Relaxed structures: Sb4SeTe5

One point defect at a time was put into Sb4SeTe5: Se-on-Te antisite (site 1 of 3); H interstitial. The perfect cell has 30 atoms. Its lattice was held, and the atoms relaxed.

Sb4SeTe5 (P-1), relaxed in rev-vdW-DF2 (VASP):
{"group": "P-1", "cell": {"a": 4.271, "b": 7.392, "c": 10.368, "alpha": 83.17, "beta": 78.11, "gamma": 90.0}, "sites": [["Sb", "2i", 0.0953, 0.7054, 0.8085], ["Sb", "2i", 0.4094, 0.8115, 0.1832], ["Se", "1a", 0, 0, 0], ["Te", "1e", 0.5, 0.5, 0], ["Te", "2i", 0.1751, 0.3904, 0.6472], ["Te", "2i", 0.3178, 0.1055, 0.3669]]}

A neutral Se-on-Te antisite (site 1 of 3) in Sb4SeTe5 (P-1), 30-atom cell, relaxed in rev-vdW-DF2 (VASP):
30
Lattice="0.8614 4.2713 -7.3412 -10.1459 -2.1357 0.0508 -0.8614 8.5427 7.3412" pbc="T T T"
Sb -1.334 4.265 -5.168
Se -6.253 2.136 -4.48
Te -9.709 4.277 -3.617
Te -3.236 8.531 -2.851
Te -3.245 4.259 -2.849
Sb -7.931 2.13 -2.179
Sb -7.943 6.417 -2.109
Sb -1.696 2.131 -1.373
Sb -1.69 6.398 -1.375
Sb -1.701 10.681 -1.369
Te -6.328 4.269 -0.759
Te -6.32 0.001 -0.746
Te -6.323 8.559 -0.723
Se -10.082 2.118 0.035
Se -10.132 6.426 0.061
Te -3.812 2.133 0.798
Te -3.813 6.399 0.791
Te -3.826 10.674 0.815
Sb -8.435 -0.04 1.445
Sb -8.431 4.265 1.42
Sb -8.443 8.601 1.46
Sb -2.188 4.274 2.176
Sb -2.197 8.542 2.17
Te -6.897 2.123 2.905
Te -6.889 6.431 2.903
Te -10.574 4.271 3.724
Te -0.436 10.672 3.676
Te -4.111 8.554 4.484
Sb -8.783 6.408 5.218
Se -0.867 8.539 7.34

A neutral H interstitial in Sb4SeTe5 (P-1), 30-atom cell, relaxed in rev-vdW-DF2 (VASP):
31
Lattice="0.8614 4.2713 -7.3412 -10.1459 -2.1357 0.0508 -0.8614 8.5427 7.3412" pbc="T T T"
Se 0.855 4.305 -7.283
Sb -1.321 4.302 -5.122
Te -6.029 2.216 -4.412
H -4.65 1.104 -3.589
Te 0.424 2.17 -3.613
Te 0.417 6.451 -3.613
Te -3.257 4.305 -2.812
Te -3.243 8.589 -2.77
Sb -7.952 2.181 -2.073
Sb -7.929 6.44 -2.085
Sb -1.728 2.169 -1.322
Sb -1.718 6.413 -1.32
Sb -1.61 10.607 -1.247
Te -6.372 0.047 -0.676
Te -6.329 4.31 -0.682
Te -6.337 8.581 -0.69
Se -10.146 2.176 0.083
Se -0.012 8.57 0.083
Te -3.829 6.437 0.848
Te -3.786 10.7 0.841
Te -3.821 2.165 0.857
Sb -8.549 0.142 1.412
Sb -8.44 4.335 1.486
Sb -8.431 8.578 1.488
Sb -2.206 8.566 2.238
Sb -2.229 4.307 2.251
Te -6.916 2.157 2.937
Te -6.901 6.442 2.979
Te -10.575 4.297 3.779
Te -4.131 8.532 4.577
Sb -8.837 6.445 5.288
